Relaxed structures: Mg4Au3In

In Mg4Au3In, every In atom was replaced by Ga or Pb. Each began in the structure of Mg4Au3In, and the atoms and the lattice relaxed within its symmetry.

Mg4Au3In (R-3m), relaxed in PBEsol (VASP):
{"group": "R-3m", "cell": {"a": 4.686, "c": 23.083}, "sites": [["Au", "3a", 0, 0, 0], ["Au", "6c", 0, 0, 0.2446], ["In", "3b", 0, 0, 0.5], ["Mg", "6c", 0, 0, 0.118], ["Mg", "6c", 0, 0, 0.369]]}

Mg4Au3In (R-3m), relaxed in mBEEF (VASP):
{"group": "R-3m", "cell": {"a": 4.669, "c": 22.993}, "sites": [["Au", "3a", 0, 0, 0], ["Au", "6c", 0, 0, 0.2446], ["In", "3b", 0, 0, 0.5], ["Mg", "6c", 0, 0, 0.1178], ["Mg", "6c", 0, 0, 0.3688]]}

Mg4Au3In (R-3m), relaxed in BLYP (SIESTA):
{"group": "R-3m", "cell": {"a": 4.814, "c": 23.773}, "sites": [["Au", "3a", 0, 0, 0], ["Au", "6c", 0, 0, 0.2457], ["In", "3b", 0, 0, 0.5], ["Mg", "6c", 0, 0, 0.1174], ["Mg", "6c", 0, 0, 0.3687]]}

Mg4Au3Ga (R-3m), relaxed in PBEsol (VASP):
{"group": "R-3m", "cell": {"a": 4.624, "c": 22.686}, "sites": [["Au", "3a", 0, 0, 0], ["Au", "6c", 0, 0, 0.2469], ["Ga", "3b", 0, 0, 0.5], ["Mg", "6c", 0, 0, 0.1223], ["Mg", "6c", 0, 0, 0.3724]]}

Mg4Au3Ga (R-3m), relaxed in mBEEF (VASP):
{"group": "R-3m", "cell": {"a": 4.605, "c": 22.614}, "sites": [["Au", "3a", 0, 0, 0], ["Au", "6c", 0, 0, 0.2464], ["Ga", "3b", 0, 0, 0.5], ["Mg", "6c", 0, 0, 0.1219], ["Mg", "6c", 0, 0, 0.372]]}

Mg4Au3Ga (R-3m), relaxed in BLYP (SIESTA):
{"group": "R-3m", "cell": {"a": 4.757, "c": 23.315}, "sites": [["Au", "3a", 0, 0, 0], ["Au", "6c", 0, 0, 0.2468], ["Ga", "3b", 0, 0, 0.5], ["Mg", "6c", 0, 0, 0.122], ["Mg", "6c", 0, 0, 0.3721]]}

Mg4Au3Pb (R-3m), relaxed in PBEsol (VASP):
{"group": "R-3m", "cell": {"a": 4.71, "c": 23.686}, "sites": [["Au", "3a", 0, 0, 0], ["Au", "6c", 0, 0, 0.2512], ["Mg", "6c", 0, 0, 0.1154], ["Mg", "6c", 0, 0, 0.369], ["Pb", "3b", 0, 0, 0.5]]}

Mg4Au3Pb (R-3m), relaxed in mBEEF (VASP):
{"group": "R-3m", "cell": {"a": 4.694, "c": 23.518}, "sites": [["Au", "3a", 0, 0, 0], ["Au", "6c", 0, 0, 0.2507], ["Mg", "6c", 0, 0, 0.1155], ["Mg", "6c", 0, 0, 0.3689], ["Pb", "3b", 0, 0, 0.5]]}

Mg4Au3Pb (R-3m), relaxed in BLYP (SIESTA):
{"group": "R-3m", "cell": {"a": 4.757, "c": 25.854}, "sites": [["Au", "3a", 0, 0, 0], ["Au", "6c", 0, 0, 0.2575], ["Mg", "6c", 0, 0, 0.1092], ["Mg", "6c", 0, 0, 0.3694], ["Pb", "3b", 0, 0, 0.5]]}
